Relaxed structures: Fe2Co3Pt3

A uniaxial stress strained Fe2Co3Pt3 along [001]. Positive strain is tensile. The atoms and the rest of the lattice relaxed, so that the only stress is the imposed one.

Fe2Co3Pt3 (P-4m2), -2.4% uniaxial strain along [001], spin-polarized, relaxed in PBE (VASP):
{"group": "P-4m2", "cell": {"a": 3.777, "c": 7.308}, "sites": [["Co", "1c", 0.5, 0.5, 0.5], ["Co", "2g", 0, 0.5, 0.7392], ["Fe", "1a", 0, 0, 0], ["Fe", "1d", 0, 0, 0.5], ["Pt", "1b", 0.5, 0.5, 0], ["Pt", "2g", 0, 0.5, 0.2614]]}

Fe2Co3Pt3 (P-4m2), -1.2% uniaxial strain along [001], spin-polarized, relaxed in PBE (VASP):
{"group": "P-4m2", "cell": {"a": 3.76, "c": 7.397}, "sites": [["Co", "1c", 0.5, 0.5, 0.5], ["Co", "2g", 0, 0.5, 0.7396], ["Fe", "1a", 0, 0, 0], ["Fe", "1d", 0, 0, 0.5], ["Pt", "1b", 0.5, 0.5, 0], ["Pt", "2g", 0, 0.5, 0.2611]]}

Fe2Co3Pt3 (P-4m2), +1.2% uniaxial strain along [001], spin-polarized, relaxed in PBE (VASP):
{"group": "P-4m2", "cell": {"a": 3.726, "c": 7.577}, "sites": [["Co", "1c", 0.5, 0.5, 0.5], ["Co", "2g", 0, 0.5, 0.7404], ["Fe", "1a", 0, 0, 0], ["Fe", "1d", 0, 0, 0.5], ["Pt", "1b", 0.5, 0.5, 0], ["Pt", "2g", 0, 0.5, 0.2607]]}

Fe2Co3Pt3 (P-4m2), +2.4% uniaxial strain along [001], spin-polarized, relaxed in PBE (VASP):
{"group": "P-4m2", "cell": {"a": 3.711, "c": 7.667}, "sites": [["Co", "1c", 0.5, 0.5, 0.5], ["Co", "2g", 0, 0.5, 0.7407], ["Fe", "1a", 0, 0, 0], ["Fe", "1d", 0, 0, 0.5], ["Pt", "1b", 0.5, 0.5, 0], ["Pt", "2g", 0, 0.5, 0.2605]]}

Fe2Co3Pt3 (P-4m2), +2.4% uniaxial strain along [001], other dimensions held, spin-polarized, relaxed in PBE (VASP):
{"group": "P-4m2", "cell": {"a": 3.743, "c": 7.667}, "sites": [["Co", "1c", 0.5, 0.5, 0.5], ["Co", "2g", 0, 0.5, 0.7406], ["Fe", "1a", 0, 0, 0], ["Fe", "1d", 0, 0, 0.5], ["Pt", "1b", 0.5, 0.5, 0], ["Pt", "2g", 0, 0.5, 0.2605]]}
